Computed properties of C5H4P2O3Te2 (P-1)

C5H4P2O3Te2 was modelled from C5H4N2O3S2 (P-1) by replacing S by Te, then replacing N by P.

How was it computed?
The geometry is from rVV10 (VASP, 520 eV cutoff) under symmetry constraints. Values from the hybrid HSE06+D3(BJ) (our DFT code) follow a separate relaxation.

Computing times, on virtual CPUs of a shared AMD EPYC server
Method | k-points | One run
rVV10 (VASP) | 4×3×3 | not given
r2SCAN+D3(BJ) (GPAW) | 4×3×3 | 20 min on 16 CPUs
M11 (VASP) | 2×2×2 | not given
HSE06+D3(BJ) (our DFT code) | 3×2×2 | not given
One run is the wall time to compute the 32-atom cell from scratch, at fixed geometry with those k-points, plus any analysis of its bands, orbitals and charges, which differs between methods. Semilocal runs correct the energies, forces and stresses of HSE06+D3(BJ) (our DFT code) for a coarse k-mesh, and a single run's time leaves them out.

An atom moved by 1.2 Å as the cell relaxed, so its bonds may not be those that it was built with. The cell's proportions changed by 69% as it relaxed. Spin-orbit coupling is left out of the properties listed below, though the crystal holds Te. The formation energy's elemental references include diamond-cubic C and orthorhombic P. HSE06+D3(BJ) (our DFT code): In tests on layered crystals, this functional made a layer's own lattice about 1% too small, and put the layers about 3% too close. The HSE06+D3(BJ) k-mesh is coarse, which can put its gap about 0.05 eV off.

Where are the atoms?
Triclinic, P-1 (No. 2), with a = 7.833 Å, b = 8.008 Å, c = 8.255 Å, α = 88.1°, β = 69.3°, γ = 87.4°
H 2i (0.875, 0.508, 0.113), 2i (0.303, 0.473, 0.624), 2i (0.584, 0.609, 0.089), 2i (0.446, 0.130, 0.912)
C 2i (0.009, 0.656, 0.698), 2i (0.009, 0.270, 0.463), 2i (0.116, 0.751, 0.372), 2i (0.316, 0.722, 0.318), 2i (0.241, 0.087, 0.648)
P 2i (0.781, 0.400, 0.254), 2i (0.452, 0.732, 0.075)
O 2i (0.138, 0.352, 0.174), 2i (0.606, 0.308, 0.578), 2i (0.352, 0.006, 0.693)
Te 2i (0.292, 0.196, 0.390), 2i (0.038, 0.850, 0.164)

What does the calculation predict?
Band gap (eV): rVV10 gives 0.88, HSE06+D3(BJ) gives 1.84
Formation energy (eV/atom): rVV10 gives −0.077, HSE06+D3(BJ) gives 0.026
Volume per atom (Å³): rVV10 gives 15.12, HSE06+D3(BJ) gives 15.02
Harmonic-mean electron mass (m_e): rVV10 gives 2.800

In rVV10 the gap is nearly direct; the valence edge is mainly Te p and O p; the conduction edge is mainly C p and O p. M11 typically makes a semiconductor's gap 4.2 eV too wide. The hybrid M11 in the program VASP disagrees on the band gap, giving 6.25 eV. LDA in our DFT code disagrees on the harmonic-mean electron mass, giving 1.306 m_e. r2SCAN+D3(BJ) in our DFT code has no result, as its relaxation didn't settle in 14 steps.

What is known of its stability?
At 0 K, rVV10 in our DFT code finds it unstable against strain.